Crystal record: Ir3AgCu4 (Cm)

This crystal was built from Co3AgCu4 (Cm; itself made from Co by substitution) by replacing Co by Ir.

Method
We optimised the atoms and lattice with plane-wave r2SCAN in our DFT code, keeping the symmetry. We then ran the hybrid HSE06 (our DFT code) on the result. For comparison we relaxed it with the machine-learned potential SevenNet-0.

Computing times, on virtual CPUs of a shared AMD EPYC server
Method | k-points | One run
r2SCAN (our DFT code) | 15×9×15 | 7.3 min on 2 CPUs
r2SCAN (VASP) | 15×9×15 | not given
r2SCAN (our DFT code, second run) | 15×9×15 | 2.1 min on 4 CPUs
HSE06 (our DFT code) | 12×7×12 | 4.2 min on 16 CPUs
SevenNet-0 | n/a | under 1 s on 1 CPU
One run is the wall time to compute the 8-atom cell from scratch, at fixed geometry with those k-points, plus any analysis of its bands, orbitals and charges, which differs between methods.

HSE06 tends to make a metal's bands too wide and its moments too large, so a GGA is often nearer to measurement. The density of states is a broadened average over interpolated bands, and can be 20% or more from the value at the Fermi level itself.

Structure
The crystal is monoclinic (Cm). Its primitive cell in fractional coordinates:
a, b, c = 2.687, 4.525, 9.224 Å; α, β, γ = 76.08°, 98.38°, 90°
Ir 0.4414 0.9141 0.8829
Ir 0.5638 0.1065 0.1276
Ir 0.1816 0.1534 0.3632
Cu 0.3116 0.3329 0.6233
Cu 0.9393 0.4129 0.8785
Cu 0.6876 0.6379 0.3752
Cu 0.0622 0.6085 0.1244
Ag 0.8124 0.8338 0.6249

Properties
Property | r2SCAN | HSE06 | SevenNet-0
Formation energy (eV/atom) | 0.202 | n/a | 0.203
Volume per atom (Å³) | 13.45 | n/a | 13.85
Bulk modulus (GPa) | n/a | n/a | 182
Density of states at E_F (states/eV per atom) | 1.01 | 0.73 | n/a

It has no band gap in r2SCAN, and the states at the Fermi level are mainly Ir d. It has none in HSE06 either.

Stability
At 0 K, SevenNet-0 finds no imaginary vibration in a supercell of 64 atoms. In r2SCAN it is unstable against its elements.